Relaxed structures: ZrSn3S7Se

One point defect at a time was put into ZrSn3S7Se: Sn vacancy (site 2 of 3); S interstitial; Li interstitial. The perfect cell has 36 atoms. Its lattice was held, and the atoms relaxed.

ZrSn3S7Se (P3m1), relaxed in r2SCAN+D3(BJ):
{"group": "P3m1", "cell": {"a": 3.683, "c": 23.821}, "sites": [["S", "1b", "1/3", "2/3", 0.1842], ["S", "1b", "1/3", "2/3", 0.4433], ["S", "1b", "1/3", "2/3", 0.6905], ["S", "1b", "1/3", "2/3", 0.9363], ["S", "1c", "2/3", "1/3", 0.0583], ["S", "1c", "2/3", "1/3", 0.5654], ["S", "1c", "2/3", "1/3", 0.811], ["Se", "1c", "2/3", "1/3", 0.3132], ["Sn", "1a", 0, 0, 0.2455], ["Sn", "1a", 0, 0, 0.5044], ["Sn", "1a", 0, 0, 0.9973], ["Zr", "1a", 0, 0, 0.7508]]}

ZrSn3S7Se (P3m1), relaxed in rVV10:
{"group": "P3m1", "cell": {"a": 3.753, "c": 23.499}, "sites": [["S", "1b", "1/3", "2/3", 0.0652], ["S", "1b", "1/3", "2/3", 0.3103], ["S", "1b", "1/3", "2/3", 0.5595], ["S", "1b", "1/3", "2/3", 0.8185], ["S", "1c", "2/3", "1/3", 0.1881], ["S", "1c", "2/3", "1/3", 0.4329], ["S", "1c", "2/3", "1/3", 0.9388], ["Se", "1c", "2/3", "1/3", 0.6845], ["Sn", "1a", 0, 0, 0.002], ["Sn", "1a", 0, 0, 0.4961], ["Sn", "1a", 0, 0, 0.7549], ["Zr", "1a", 0, 0, 0.2491]]}

A neutral Sn vacancy (site 2 of 3) in ZrSn3S7Se (P3m1), 36-atom cell, relaxed in r2SCAN+D3(BJ):
{"group": "P31m", "cell": {"a": 6.379, "c": 23.821}, "sites": [["S", "3c", 0, 0.3085, 0.4616], ["S", "3c", 0, 0.3327, 0.9366], ["S", "3c", 0, 0.3331, 0.1979], ["S", "3c", 0, 0.5781, 0.586], ["S", "3c", 0, 0.6448, 0.7944], ["S", "3c", 0, 0.6662, 0.0592], ["S", "3c", 0, 0.6664, 0.319], ["Se", "3c", 0, 0.3294, 0.6526], ["Sn", "1a", 0, 0, 0.7481], ["Sn", "1a", 0, 0, 0.9984], ["Sn", "2b", "1/3", "2/3", 0.5046], ["Sn", "2b", "1/3", "2/3", 0.7269], ["Sn", "2b", "1/3", "2/3", 0.9981], ["Zr", "1a", 0, 0, 0.259], ["Zr", "2b", "1/3", "2/3", 0.2586]]}

A neutral Sn vacancy (site 2 of 3) in ZrSn3S7Se (P3m1), 36-atom cell, relaxed in rVV10:
{"group": "P31m", "cell": {"a": 6.5, "c": 23.499}, "sites": [["S", "3c", 0, 0.3336, 0.6813], ["S", "3c", 0, 0.3342, 0.938], ["S", "3c", 0, 0.3555, 0.1978], ["S", "3c", 0, 0.4251, 0.4146], ["S", "3c", 0, 0.667, 0.8042], ["S", "3c", 0, 0.6678, 0.0652], ["S", "3c", 0, 0.6924, 0.5448], ["Se", "3c", 0, 0.6774, 0.3485], ["Sn", "1a", 0, 0, 0.001], ["Sn", "1a", 0, 0, 0.2454], ["Sn", "2b", "1/3", "2/3", 0.0015], ["Sn", "2b", "1/3", "2/3", 0.2679], ["Sn", "2b", "1/3", "2/3", 0.5003], ["Zr", "1a", 0, 0, 0.7421], ["Zr", "2b", "1/3", "2/3", 0.7427]]}

A neutral S interstitial in ZrSn3S7Se (P3m1), 36-atom cell, relaxed in r2SCAN+D3(BJ):
37
Lattice="-5.5246 -3.1896 0 -5.5246 3.1896 0 0 0 -23.8206" pbc="T T T"
Sn -5.525 -3.031 -23.729
Sn -7.366 0.158 -23.731
Sn -3.683 0.158 -23.729
S -9.207 -0.915 -22.278
S -5.525 -0.915 -22.278
S -1.842 -0.917 -22.278
S -9.205 1.011 -19.397
S -5.528 1.011 -19.397
S -1.842 1.016 -19.397
Zr -7.366 -0.054 -17.961
Zr -3.683 -0.053 -17.971
Zr -5.524 3.136 -17.971
S -5.52 -1.122 -16.532
S -7.366 2.072 -16.536
S -3.687 2.067 -16.532
S -1.842 0.758 -13.689
S -9.071 0.712 -13.618
S -5.661 0.712 -13.618
Sn -3.752 -0.333 -12.274
Sn -5.455 2.857 -12.274
Sn -7.366 -0.514 -12.101
S -5.333 -1.546 -10.776
S -3.875 1.643 -10.776
S -1.842 -0.647 -10.543
S -7.366 0.656 -9.926
Se -7.366 -1.773 -7.306
Se -3.706 -1.74 -7.289
Se -5.502 1.449 -7.289
Sn -5.527 -2.826 -5.669
Sn -7.366 0.361 -5.714
Sn -3.68 0.363 -5.669
S -9.193 -0.706 -4.226
S -5.54 -0.706 -4.226
S -1.842 -0.725 -4.227
S -7.366 -1.958 -1.356
S -3.684 -1.956 -1.356
S -5.524 1.234 -1.356

A neutral S interstitial in ZrSn3S7Se (P3m1), 36-atom cell, relaxed in rVV10:
37
Lattice="-5.6295 -3.2502 0 -5.6295 3.2502 0 0 0 -23.4993" pbc="T T T"
Sn -5.63 -3.093 -23.424
Sn -7.506 0.157 -23.428
Sn -3.753 0.157 -23.424
S -9.381 -0.941 -21.945
S -5.631 -0.941 -21.945
S -1.877 -0.944 -21.945
S -9.38 1.036 -19.167
S -5.632 1.036 -19.167
S -1.877 1.04 -19.167
Zr -7.506 -0.051 -17.734
Zr -3.754 -0.049 -17.743
Zr -5.629 3.201 -17.743
S -5.625 -1.139 -16.303
S -7.506 2.117 -16.308
S -3.757 2.111 -16.303
S -1.877 0.786 -13.566
S -9.257 0.758 -13.495
S -5.755 0.758 -13.495
Sn -3.83 -0.316 -12.104
Sn -5.552 2.934 -12.104
Sn -7.506 -0.498 -11.983
S -5.448 -1.554 -10.58
S -3.934 1.696 -10.58
S -1.877 -0.643 -10.325
S -7.506 0.681 -9.748
Se -7.506 -1.833 -7.242
Se -3.785 -1.791 -7.22
Se -5.598 1.459 -7.22
Sn -5.633 -2.905 -5.553
Sn -7.506 0.342 -5.612
Sn -3.749 0.345 -5.553
S -1.877 -0.772 -4.084
S -9.364 -0.747 -4.083
S -5.648 -0.747 -4.083
S -7.506 -1.997 -1.404
S -3.755 -1.993 -1.404
S -5.628 1.257 -1.404

A neutral Li interstitial in ZrSn3S7Se (P3m1), 36-atom cell, relaxed in r2SCAN+D3(BJ):
{"group": "P31m", "cell": {"a": 6.379, "c": 23.821}, "sites": [["Li", "1a", 0, 0, 0.6194], ["S", "3c", 0, 0.333, 0.9436], ["S", "3c", 0, 0.3336, 0.1876], ["S", "3c", 0, 0.3421, 0.4302], ["S", "3c", 0, 0.6627, 0.8199], ["S", "3c", 0, 0.6664, 0.0656], ["S", "3c", 0, 0.6671, 0.3083], ["S", "3c", 0, 0.6729, 0.5534], ["Se", "3c", 0, 0.3333, 0.69], ["Sn", "1a", 0, 0, 0.0049], ["Sn", "1a", 0, 0, 0.4855], ["Sn", "1a", 0, 0, 0.7609], ["Sn", "2b", "1/3", "2/3", 0.0047], ["Sn", "2b", "1/3", "2/3", 0.4925], ["Sn", "2b", "1/3", "2/3", 0.7587], ["Zr", "1a", 0, 0, 0.2476], ["Zr", "2b", "1/3", "2/3", 0.2479]]}

A neutral Li interstitial in ZrSn3S7Se (P3m1), 36-atom cell, relaxed in rVV10:
{"group": "P31m", "cell": {"a": 6.5, "c": 23.499}, "sites": [["Li", "1a", 0, 0, 0.3809], ["S", "3c", 0, 0.3272, 0.4448], ["S", "3c", 0, 0.3327, 0.6916], ["S", "3c", 0, 0.3337, 0.9327], ["S", "3c", 0, 0.3374, 0.176], ["S", "3c", 0, 0.6561, 0.5726], ["S", "3c", 0, 0.6663, 0.8137], ["S", "3c", 0, 0.6672, 0.059], ["Se", "3c", 0, 0.6653, 0.311], ["Sn", "1a", 0, 0, 0.2372], ["Sn", "1a", 0, 0, 0.5163], ["Sn", "1a", 0, 0, 0.9956], ["Sn", "2b", "1/3", "2/3", 0.2395], ["Sn", "2b", "1/3", "2/3", 0.5075], ["Sn", "2b", "1/3", "2/3", 0.9958], ["Zr", "1a", 0, 0, 0.7531], ["Zr", "2b", "1/3", "2/3", 0.7527]]}
